Relaxed structures: Ga2Al2GeO8

One point defect at a time was put into Ga2Al2GeO8: Ge-on-Ga antisite; Cu interstitial. The perfect cell has 26 atoms. Its lattice was held, and the atoms relaxed.

A neutral Ge-on-Ga antisite in Ga2Al2GeO8 (C2/m), 26-atom cell, relaxed in PBE (VASP):
26
Lattice="0 -6.0106 0 6.1221 -1.5026 0.0277 0.7396 1.5026 7.7107" pbc="T T T"
Ge 0.016 -3.007 0.021
Ge 0.006 0.001 0.026
O 5.025 -6.006 0.66
O 5.025 -3.01 0.65
O 0.946 -3 1.626
O 0.898 -0.005 1.657
Al 4.151 -6 2.205
Al 4.154 -3.016 2.199
O 3.225 -4.507 2.345
O 3.261 -1.503 2.374
Ga 1.288 -4.502 2.781
Ga 1.302 -1.509 2.788
O 5.389 -5.956 3.527
O 5.387 -3.059 3.528
O 1.481 -3.005 4.179
O 1.505 0 4.171
Ga 5.566 -4.507 4.922
Ge 5.567 -1.505 4.97
O 3.616 -4.505 5.384
O 3.594 -1.506 5.421
Al 2.679 -3.016 5.529
Al 2.694 0.01 5.533
O 5.948 -6.012 6.098
O 5.96 -3.005 6.099
O 1.832 -3.015 7.087
O 1.827 0.01 7.08

A neutral Cu interstitial in Ga2Al2GeO8 (C2/m), 26-atom cell, relaxed in PBE (VASP):
{"group": "P-1", "cell": {"a": 6.011, "b": 6.304, "c": 7.89, "alpha": 92.86, "beta": 100.98, "gamma": 103.79}, "sites": [["Al", "2i", 0.1598, 0.3542, 0.7867], ["Al", "2i", 0.3351, 0.6445, 0.2044], ["Cu", "1h", 0.5, 0.5, 0.5], ["Ga", "2i", 0.0476, 0.8351, 0.861], ["Ga", "2i", 0.4493, 0.1636, 0.1352], ["Ge", "2i", 0.2438, 0.9936, 0.5013], ["O", "2i", 0.0444, 0.4923, 0.1905], ["O", "2i", 0.0711, 0.1934, 0.5823], ["O", "2i", 0.1577, 0.1746, 0.9573], ["O", "2i", 0.2297, 0.1206, 0.2872], ["O", "2i", 0.2736, 0.8744, 0.7141], ["O", "2i", 0.3415, 0.8285, 0.0411], ["O", "2i", 0.4354, 0.7882, 0.4196], ["O", "2i", 0.4547, 0.5074, 0.8126]]}
